Trigonal Mg3ZnI8 from first principles

This crystal was derived from MgI2 (P-3m1) by replacing 25% of the Mg by Zn in an ordered pattern.

Method
VASP relaxed the cell in rev-vdW-DF2, with PBE PAW potentials (Mg, Zn, I), a 450 eV cutoff, Gaussian smearing of 0.02 eV. A copy was also relaxed with the machine-learned potential PET-MAD-S 1.6+D3(BJ).

Computing times, on virtual CPUs of a shared Intel Xeon server
Method | k-points | One run
rev-vdW-DF2 (VASP) | 4×4×4 | 4.5 min on 1 CPU
PET-MAD-S 1.6+D3(BJ) | n/a | under 1 s on 1 CPU
One run is the wall time to compute the 12-atom cell from scratch, at fixed geometry with those k-points, plus any analysis of its bands, orbitals and charges, which differs between methods.

Spin-orbit coupling is left out of the properties listed below, though the crystal holds I. The formation energy's elemental references include the I2 molecule.

Structure
data_Mg3ZnI8
_symmetry_space_group_name_H-M 'P-3m1'
_symmetry_Int_Tables_number 164
_cell_length_a 8.266
_cell_length_b 8.266
_cell_length_c 6.821
_cell_angle_alpha 90
_cell_angle_beta 90
_cell_angle_gamma 120
loop_
_atom_site_label
_atom_site_fract_x
_atom_site_fract_y
_atom_site_fract_z
Zn1 0 0 0
Mg1 0 0.5 0
I1 0.3288 0.1644 0.2431
I2 0.3333 0.6667 0.2483

Properties
Property | Method and value
Band gap (eV) | rev-vdW-DF2 gives 2.10
Formation energy (eV/atom) | rev-vdW-DF2 gives −1.233, PET-MAD-S 1.6+D3(BJ) gives −1.316
Volume per atom (Å³) | rev-vdW-DF2 gives 33.63, PET-MAD-S 1.6+D3(BJ) gives 33.16
Bulk modulus (GPa) | rev-vdW-DF2 gives 18, PET-MAD-S 1.6+D3(BJ) gives 18

In rev-vdW-DF2 the gap is indirect; the valence edge is mainly I p; the conduction edge is mainly Zn s and I p. Local-orbital LDA in the program SIESTA disagrees on the volume per atom, giving 30.71 Å³.

Stability
At 0 K, rev-vdW-DF2 finds no imaginary vibration at the zone centre. Its rev-vdW-DF2 energy of mixing from MgI2 and ZnI2 in the P-3m1 structure is +3 meV/atom.